Crystal record: Rb2In2V2O7 (P-31m)

The starting structure is that of Rb2In4O7 (P-31m), with the In on one of its sites replaced by V.

VASP relaxed the atoms and the lattice in PBE+U, with PBE PAW potentials (O, V_pv, Rb_sv, In_d), a 520 eV cutoff, Gaussian smearing of 0.05 eV, U = 3.25 eV on V d and 5×5×3 k-points along the computed cell's own vectors. r2SCAN was run once at that geometry, with no U, from the same starting spins. The spins are collinear and spin–orbit coupling is left out, so no moment has an orbital part. An atom's moment is the part within a sphere round it, so the atoms' moments needn't add up to the cell's. In a test, such moments on V to Ni lay typically 0.2 to 0.4 μB from measured ordered moments. In a test, a search of spin orders like the one below ended with antiparallel spins for three in four known antiferromagnets, and with parallel ones for seven in eight ferromagnets.

Computing times, on virtual CPUs of a shared Intel Xeon server
Method | k-points | Work | Runs | Total CPU time
PBE+U (VASP) | 5×5×3 | 1 cell of 13 atoms, relaxed | 15 | 3.9 h
r2SCAN (VASP) | 5×5×3 | 1 cell of 13 atoms, fixed geometry | 1 | 62 min
A total includes any relaxation, mostly from another method's geometry, and further runs for band edges, spin states, other properties or references, whose cells and meshes can differ.

The PBE+U formation energy is against the pure elements, each relaxed by the same method but with no U on V. It includes the fitted corrections of Wang et al. (2021) that the Materials Project uses: −0.687 eV for each O and −1.700 eV for each V. In a test on known compounds, such values lay typically 0.05 eV per atom from measured enthalpies, and over 0.18 in one case of ten. It doesn't show whether the crystal is stable against other compounds.

Property | Method and value
Net spin moment of the 13-atom cell | PBE+U gives 4.00 μB, r2SCAN gives 4.00 μB
Formation energy | PBE+U gives −2.101 eV/atom
Volume | PBE+U gives 14.85 Å³ per atom

In PBE+U the state given has parallel spins, and a gap at the computed k-points. Its spins started with sizes of 3 μB on V. The crystal was first relaxed from a start with parallel spins, and two other patterns of signs were then tried at that geometry. The first state was taken further. The nearest other had antiparallel spins that cancel, and lay within 1 meV per atom of V of it, above or below. So small a difference leaves the true order open. While the symmetry was kept, the lowest of these states had partly filled d levels and no gap. So it was relaxed again with no symmetry, which lets the d orbitals fill otherwise. That lowered it by 82 meV per atom, and gave the structure and values here. The orders weren't compared again. Any distortions of under 0.02 Å were then averaged out.

The crystal is trigonal, P-31m (No. 162), with a = 5.505 Å, c = 7.359 Å. These and the sites are of the conventional cell, and the computed one has 13 atoms.

Element | Site | Position | Spin moment in PBE+U (μB) | Spin moment in r2SCAN (μB)
O | 6k | 0, 0.3699, 0.1545 | −0.01 | −0.01
O | 1b | 0, 0, 1/2 | 0.00 | 0.01
V | 2c | 1/3, 2/3, 0 | 1.88 | 1.82
Rb | 2d | 1/3, 2/3, 1/2 | 0.00 | 0.00
In | 2e | 0, 0, 0.2180 | 0.04 | 0.05